Relaxed structures: Cu2ZnGeS4

In Cu2ZnGeS4, every Cu atom was replaced by Li or Au. Each began in the structure of Cu2ZnGeS4, and the atoms and the lattice relaxed within its symmetry.

Cu2ZnGeS4 (Pmn21), relaxed in PBEsol (Quantum ESPRESSO):
{"group": "Pmn2_1", "cell": {"a": 7.374, "b": 6.422, "c": 6.124}, "sites": [["Cu", "4b", 0.2491, 0.8295, 0.999], ["Ge", "2a", 0, 0.333, 0.0065], ["S", "2a", 0, 0.3204, 0.6382], ["S", "2a", 0, 0.6633, 0.1264], ["S", "4b", 0.2456, 0.1599, 0.1318], ["Zn", "2a", 0, 0.6569, 0.5064]]}

Li2ZnGeS4 (Pmn21), relaxed in HSE06 (VASP):
{"group": "Pmn2_1", "cell": {"a": 7.462, "b": 6.849, "c": 6.261}, "sites": [["Ge", "2a", 0, 0.3364, 0.005], ["Li", "4b", 0.2462, 0.8306, 0.0051], ["S", "2a", 0, 0.3332, 0.6509], ["S", "2a", 0, 0.6374, 0.1307], ["S", "4b", 0.2411, 0.1748, 0.1173], ["Zn", "2a", 0, 0.6473, 0.508]]}

Li2ZnGeS4 (Pmn21), relaxed in PBEsol (Quantum ESPRESSO):
{"group": "Pmn2_1", "cell": {"a": 7.393, "b": 6.809, "c": 6.213}, "sites": [["Ge", "2a", 0, 0.3382, 0.0047], ["Li", "4b", 0.2466, 0.8328, 0.0052], ["S", "2a", 0, 0.3345, 0.6467], ["S", "2a", 0, 0.6415, 0.1329], ["S", "4b", 0.2439, 0.1741, 0.1183], ["Zn", "2a", 0, 0.6475, 0.5078]]}

Li2ZnGeS4 (Pmn21), relaxed in r2SCAN (VASP):
{"group": "Pmn2_1", "cell": {"a": 7.442, "b": 6.832, "c": 6.252}, "sites": [["Ge", "2a", 0, 0.3386, 0.0049], ["Li", "4b", 0.2478, 0.8335, 0.0047], ["S", "2a", 0, 0.3346, 0.6498], ["S", "2a", 0, 0.6405, 0.1321], ["S", "4b", 0.2423, 0.1759, 0.1178], ["Zn", "2a", 0, 0.6472, 0.5075]]}

Au2ZnGeS4 (Pmn21), relaxed in PBEsol (Quantum ESPRESSO):
{"group": "Pmn2_1", "cell": {"a": 7.437, "b": 6.939, "c": 6.402}, "sites": [["Au", "4b", 0.2033, 0.7697, 0.9531], ["Ge", "2a", 0, 0.3249, 0.0085], ["S", "2a", 0, 0.3331, 0.6591], ["S", "2a", 0, 0.607, 0.1835], ["S", "4b", 0.2423, 0.1479, 0.1029], ["Zn", "2a", 0, 0.6553, 0.5763]]}
